W2Sn2Te5S3 (P1)

W2Sn2Te5S3 was derived from WSnSe4 (Cm; itself made from WS2 by substitution) by replacing Se by Te, then replacing 37.5% of the Te by S in an ordered pattern.

rVV10: plane-wave DFT, gave the structure
HSE06: hybrid DFT, at the rVV10 geometry
r2SCAN+rVV10: meta-GGA DFT, relaxed for itself

Computing times, on virtual CPUs of a shared AMD EPYC server
Method | k-points | One run
rVV10 | 5×5×4 | 3.4 min on 1 CPU
r2SCAN+rVV10 | 5×5×4 | 98 s on 2 CPUs
HSEsol | 5×5×4 | 4.7 min on 8 CPUs
HSE06 | 5×5×4 | 2.8 min on 8 CPUs
One run is the wall time to compute the 12-atom cell from scratch, at fixed geometry with those k-points, plus any analysis of its bands, orbitals and charges, which differs between methods.

The formation energy's elemental references include the S8 molecule. HSE06 tends to make a metal's bands too wide and its moments too large, so a GGA is often nearer to measurement. The density of states is a broadened average over interpolated bands, and can be 20% or more from the value at the Fermi level itself. The geometry comes from the rVV10 functional, which tends to make lattice constants too large, by up to about 3%.

The crystal is triclinic, P1 (No. 1), with a = 6.861 Å, b = 7.054 Å, c = 7.938 Å, α = 115.2°, β = 93.4°, γ = 102.2°. Its sites are Te (0.276, 0.969, 0.755), (0.318, 0.445, 0.782), (0.712, 0.765, 0.659), (0.281, 0.894, 0.181), (0.706, 0.241, 0.105); S (0.787, 0.304, 0.693), (0.202, 0.363, 0.155), (0.778, 0.740, 0.084); Sn (0.007, 0.482, 0.481), (0.983, 0.988, 0.460); W (0.988, 0.490, 0.988), (0.985, 0.994, 0.993).

Property | Method and value
Formation energy (eV/atom) | rVV10 gives −0.102, r2SCAN+rVV10 gives −0.124
Volume per atom (Å³) | rVV10 gives 27.92, r2SCAN+rVV10 gives 26.60
Bulk modulus (GPa) | rVV10 gives 27, r2SCAN+rVV10 gives 26
Density of states within 0.4 eV of E_F (states/eV per atom) | rVV10 gives 0.51, HSE06 gives 0.34, r2SCAN+rVV10 gives 0.40

It has no band gap in rVV10, and the states at the Fermi level are mainly Te p and W d. It has none in HSEsol or HSE06 either.

At 0 K, rVV10 finds no imaginary vibration at the zone centre. Its rVV10 energy of mixing from WSnTe4 and WSnS4 in the Cm structure is −10 meV/atom.